Relaxed structures: La2Pt5Zn5

One point defect at a time was put into La2Pt5Zn5: La vacancy (next to 6 Pt and 12 Zn); Pt vacancy (next to 4 Pt and 4 Zn). The perfect cell has 24 atoms. Its lattice was held, and the atoms relaxed.

A neutral La vacancy (next to 6 Pt and 12 Zn) in La2Pt5Zn5 (Pmmm), 24-atom cell, relaxed in r2SCAN:
{"group": "Fmmm", "cell": {"a": 8.537, "b": 10.723, "c": 19.051}, "sites": [["La", "4b", 0, 0, 0.5], ["La", "8c", 0, 0.25, 0.25], ["Pt", "8d", 0.25, 0, 0.25], ["Pt", "8i", 0, 0, 0.1569], ["Pt", "8i", 0, 0, 0.3427], ["Pt", "16m", 0, 0.2484, 0.4165], ["Zn", "8e", 0.25, 0.25, 0], ["Zn", "32p", 0.2471, 0.1245, 0.1249]]}

A neutral La vacancy (next to 6 Pt and 12 Zn) in La2Pt5Zn5 (Pmmm), 24-atom cell, relaxed in PBEsol:
{"group": "Fmmm", "cell": {"a": 8.509, "b": 10.635, "c": 18.825}, "sites": [["La", "4b", 0, 0, 0.5], ["La", "8c", 0, 0.25, 0.25], ["Pt", "8d", 0.25, 0, 0.25], ["Pt", "8i", 0, 0, 0.1578], ["Pt", "8i", 0, 0, 0.3418], ["Pt", "16m", 0, 0.2486, 0.4167], ["Zn", "8e", 0.25, 0.25, 0], ["Zn", "32p", 0.2473, 0.1248, 0.1248]]}

A neutral La vacancy (next to 6 Pt and 12 Zn) in La2Pt5Zn5 (Pmmm), 24-atom cell, relaxed in r2SCAN+SOC:
{"group": "Fmmm", "cell": {"a": 8.513, "b": 10.729, "c": 19.049}, "sites": [["La", "4b", 0, 0, 0.5], ["La", "8c", 0, 0.25, 0.25], ["Pt", "8d", 0.25, 0, 0.25], ["Pt", "8i", 0, 0, 0.1567], ["Pt", "8i", 0, 0, 0.3427], ["Pt", "16m", 0, 0.2489, 0.4167], ["Zn", "8e", 0.25, 0.25, 0], ["Zn", "32p", 0.2473, 0.1246, 0.1249]]}

A neutral Pt vacancy (next to 4 Pt and 4 Zn) in La2Pt5Zn5 (Pmmm), 24-atom cell, relaxed in r2SCAN:
{"group": "Fmmm", "cell": {"a": 8.537, "b": 10.723, "c": 19.051}, "sites": [["La", "8d", 0.25, 0, 0.25], ["La", "8e", 0.25, 0.25, 0], ["Pt", "4a", 0, 0, 0], ["Pt", "16j", 0.25, 0.25, 0.1663], ["Pt", "16n", 0.2448, 0, 0.4102], ["Zn", "8c", 0, 0.25, 0.25], ["Zn", "16m", 0, 0.1229, 0.376], ["Zn", "16m", 0, 0.1264, 0.1213]]}

A neutral Pt vacancy (next to 4 Pt and 4 Zn) in La2Pt5Zn5 (Pmmm), 24-atom cell, relaxed in PBEsol:
{"group": "Fmmm", "cell": {"a": 8.509, "b": 10.635, "c": 18.825}, "sites": [["La", "8d", 0.25, 0, 0.25], ["La", "8e", 0.25, 0.25, 0], ["Pt", "4a", 0, 0, 0], ["Pt", "16j", 0.25, 0.25, 0.1664], ["Pt", "16n", 0.2448, 0, 0.4117], ["Zn", "8c", 0, 0.25, 0.25], ["Zn", "16m", 0, 0.1228, 0.3765], ["Zn", "16m", 0, 0.1264, 0.1218]]}

A neutral Pt vacancy (next to 4 Pt and 4 Zn) in La2Pt5Zn5 (Pmmm), 24-atom cell, relaxed in r2SCAN+SOC:
{"group": "Fmmm", "cell": {"a": 8.513, "b": 10.729, "c": 19.049}, "sites": [["La", "8d", 0.25, 0, 0.25], ["La", "8e", 0.25, 0.25, 0], ["Pt", "4a", 0, 0, 0], ["Pt", "16j", 0.25, 0.25, 0.1663], ["Pt", "16n", 0.245, 0, 0.4106], ["Zn", "8c", 0, 0.25, 0.25], ["Zn", "16m", 0, 0.1226, 0.3758], ["Zn", "16m", 0, 0.1264, 0.1214]]}
